Relaxed structures: Nb3WMo4

In Nb3WMo4, every W atom was replaced by Ru or Ta. Each began in the structure of Nb3WMo4, and the atoms and the lattice relaxed within its symmetry.

Nb3WMo4 (P4/mmm), relaxed in r2SCAN+SOC (our DFT code):
{"group": "P4/mmm", "cell": {"a": 3.201, "c": 12.844}, "sites": [["Mo", "2h", 0.5, 0.5, 0.1265], ["Mo", "2h", 0.5, 0.5, 0.379], ["Nb", "1a", 0, 0, 0], ["Nb", "2g", 0, 0, 0.2515], ["W", "1b", 0, 0, 0.5]]}

Nb3WMo4 (P4/mmm), relaxed in HISS (our DFT code):
{"group": "P4/mmm", "cell": {"a": 3.183, "c": 12.758}, "sites": [["Mo", "2h", 0.5, 0.5, 0.1265], ["Mo", "2h", 0.5, 0.5, 0.3791], ["Nb", "1a", 0, 0, 0], ["Nb", "2g", 0, 0, 0.2514], ["W", "1b", 0, 0, 0.5]]}

Nb3RuMo4 (P4/mmm), unstable to distortion according to a learned potential, relaxed in LDA (VASP):
{"group": "P4/mmm", "cell": {"a": 3.151, "c": 12.588}, "sites": [["Mo", "2h", 0.5, 0.5, 0.1285], ["Mo", "2h", 0.5, 0.5, 0.3791], ["Nb", "1a", 0, 0, 0], ["Nb", "2g", 0, 0, 0.2535], ["Ru", "1b", 0, 0, 0.5]]}

Nb3RuMo4 (P4/mmm), unstable to distortion according to a learned potential, relaxed in rMS-RPBEl (VASP):
{"group": "P4/mmm", "cell": {"a": 3.185, "c": 12.747}, "sites": [["Mo", "2h", 0.5, 0.5, 0.1285], ["Mo", "2h", 0.5, 0.5, 0.3795], ["Nb", "1a", 0, 0, 0], ["Nb", "2g", 0, 0, 0.2534], ["Ru", "1b", 0, 0, 0.5]]}

Nb3RuMo4 (P4/mmm), unstable to distortion according to a learned potential, relaxed in r2SCAN+SOC (our DFT code):
{"group": "P4/mmm", "cell": {"a": 3.189, "c": 12.769}, "sites": [["Mo", "2h", 0.5, 0.5, 0.1286], ["Mo", "2h", 0.5, 0.5, 0.3796], ["Nb", "1a", 0, 0, 0], ["Nb", "2g", 0, 0, 0.2535], ["Ru", "1b", 0, 0, 0.5]]}

Nb3RuMo4 (P4/mmm), unstable to distortion according to a learned potential, relaxed in HISS (our DFT code):
{"group": "P4/mmm", "cell": {"a": 3.156, "c": 12.78}, "sites": [["Mo", "2h", 0.5, 0.5, 0.1284], ["Mo", "2h", 0.5, 0.5, 0.3796], ["Nb", "1a", 0, 0, 0], ["Nb", "2g", 0, 0, 0.253], ["Ru", "1b", 0, 0, 0.5]]}

Nb3TaMo4 (P4/mmm), relaxed in r2SCAN+SOC (our DFT code):
{"group": "P4/mmm", "cell": {"a": 3.218, "c": 12.874}, "sites": [["Mo", "2h", 0.5, 0.5, 0.125], ["Mo", "2h", 0.5, 0.5, 0.3749], ["Nb", "1a", 0, 0, 0], ["Nb", "2g", 0, 0, 0.2502], ["Ta", "1b", 0, 0, 0.5]]}

Nb3TaMo4 (P4/mmm), relaxed in HISS (our DFT code):
{"group": "P4/mmm", "cell": {"a": 3.2, "c": 12.805}, "sites": [["Mo", "2h", 0.5, 0.5, 0.1248], ["Mo", "2h", 0.5, 0.5, 0.3744], ["Nb", "1a", 0, 0, 0], ["Nb", "2g", 0, 0, 0.2501], ["Ta", "1b", 0, 0, 0.5]]}
